Crystal record: Hf2ZrIn9 (Fmmm)

This crystal was derived from ZrIn3 (I4/mmm) by replacing 66.7% of the Zr by Hf in an ordered pattern.

We optimised the atoms and lattice with plane-wave r2SCAN in our DFT code, keeping the symmetry. For comparison we relaxed it with PBEsol (our DFT code), the machine-learned potential PET-OMat-S and SG4 (VASP).

Computing times, on virtual CPUs of a shared AMD EPYC server
Method | k-points | One run
r2SCAN (our DFT code) | 7×7×7 | 1.7 min on 2 CPUs
PBEsol (our DFT code) | 7×7×7 | 1.8 min on 1 CPU
SG4 (VASP) | 7×7×7 | not given
PET-OMat-S | n/a | under 1 s on 1 CPU
One run is the wall time to compute the 12-atom cell from scratch, at fixed geometry with those k-points, plus any analysis of its bands, orbitals and charges, which differs between methods.

SG4 is a GGA for solids, built on the semiclassical atom's expansion to fourth order. The density of states is a broadened average over interpolated bands, and can be 20% or more from the value at the Fermi level itself.

Property | r2SCAN | PBEsol | PET-OMat-S | SG4
Formation energy (eV/atom) | −0.231 | −0.200 | −0.123 | −0.215
Volume per atom (Å³) | 22.16 | 21.63 | 22.75 | 21.63
Bulk modulus (GPa) | n/a | 89 | 66 | n/a
Density of states within 0.4 eV of E_F (states/eV per atom) | 0.34 | 0.37 | n/a | 0.37
Shear modulus (GPa) | n/a | 54 | 36 | n/a
Debye temperature from elasticity (K) | n/a | 283 | 233 | n/a

It has no band gap in r2SCAN, and the states at the Fermi level are mainly Hf d, In p and Zr d.

At 0 K, r2SCAN finds no imaginary vibration at the zone centre.

The crystal is orthorhombic (Fmmm). Its primitive cell in extended XYZ format, in Å:
12
Lattice="2.121 -2.121 4.9196 -2.121 2.121 4.9196 -4.2501 -8.4921 0" pbc="T T T"
Hf 2.12 -2.122 4.92
Hf -2.126 -6.368 4.92
Zr -2.124 -2.124 4.92
In -0.003 -4.245 4.92
In -4.252 -4.252 4.92
In -4.246 -8.488 4.92
In 0.001 -2.12 7.379
In -2.127 -4.248 2.46
In -4.249 -6.37 7.379
In 0.001 -2.12 2.46
In -2.127 -4.248 7.379
In -4.249 -6.37 2.46